Crystal record: CdCr2GeO6 (R3)

CdCr2GeO6 was built from CdCr2SnO6 (R3) by replacing Sn by Ge.

How was it computed?
Structure relaxed by PBEsol in our DFT code. Also run on that structure: PBEsol+U (VASP; U = 3 eV on Cr d). Relaxed separately: the hybrid HSE06 (our DFT code).

Computing times, on virtual CPUs of a shared AMD EPYC server
Method | k-points | One run
PBEsol (our DFT code) | 8×8×8 | 1.8 min on 1 CPU
PBEsol+U (VASP) | 8×8×8 | not given
r2SCAN (our DFT code) | 8×8×8 | 1.6 min on 1 CPU
mTASK (VASP) | 8×8×8 | not given
DD-RSH-CAM (our DFT code) | 5×5×5 | 98 s on 4 CPUs
HSE06 (our DFT code) | 8×8×8 | 2.5 min on 12 CPUs
HSE06 (VASP) | 5×5×5 | not given
PBEsol+DMFT (w2dynamics) | 8×8×8 | not given
One run is the wall time to compute the 10-atom cell from scratch, at fixed geometry with those k-points, plus any analysis of its bands, orbitals and charges, which differs between methods. One run of DD-RSH-CAM (our DFT code) leaves out the run for its permittivity. DMFT's k-points and times are for primitive cells, which can have fewer atoms, and one run covers its bands and all the iterations of its loop.

Bulk CdCr2GeO6 was computed with parallel spins. At its relaxed geometry under PBEsol, the lower of two antiparallel starts ends within 15 meV per magnetic atom, so the true order is left open.

What does the calculation predict?
Property | PBEsol | HSE06 | PBEsol+U
Band gap (eV) | 1.04 | 3.97 | 2.17
Formation energy (eV/atom) | −1.685 | −1.864 | n/a
Spin moment per atom (μB) | 0.60 | 0.60 | 0.60
Volume per atom (Å³) | 10.31 | 10.34 | n/a
Bulk modulus (GPa) | 204 | n/a | n/a
Harmonic-mean electron mass (m_e) | 1.394 | 1.411 | 1.425

In PBEsol the valence edge is mainly Cr d; the conduction edge is mainly Cr d. The hybrid DD-RSH-CAM in our DFT code disagrees on the band gap, giving 5.08 eV. Dynamical mean-field theory (PBEsol+DMFT in w2dynamics; U = 5.7 eV and J = 0.7 eV on Cr d; a static U of 8 eV on O p) describes the paramagnet at 600 K. Such results depend on U and J, and a gap is typically 0.6 eV off. The paramagnet is an insulator, whose states are 80% Cr d just below the gap and 89% just above. It has a gap of about 2.7 eV and unscreened d moments of up to 2.9 μB.

What is known of its stability?
At 0 K, PBEsol finds no imaginary vibration at the zone centre.

Where are the atoms?
Trigonal, R3 (No. 146, hexagonal axes), with a = 5.102 Å, c = 13.716 Å
O 9b (0.3256, 0.0003, 0.1334), 9b (0.2819, 0.3628, 0.2890)
Cr 3a (0, 0, 0.2191), 3a (0, 0, 0.7270)
Cd 3a (0, 0, 0.0016)
Ge 3a (0, 0, 0.5256)

Cr has 6 O at 1.94 to 2.03 Å; Cd has 6 O at 2.14 to 2.46 Å; Ge has 6 O at 1.90 to 1.96 Å.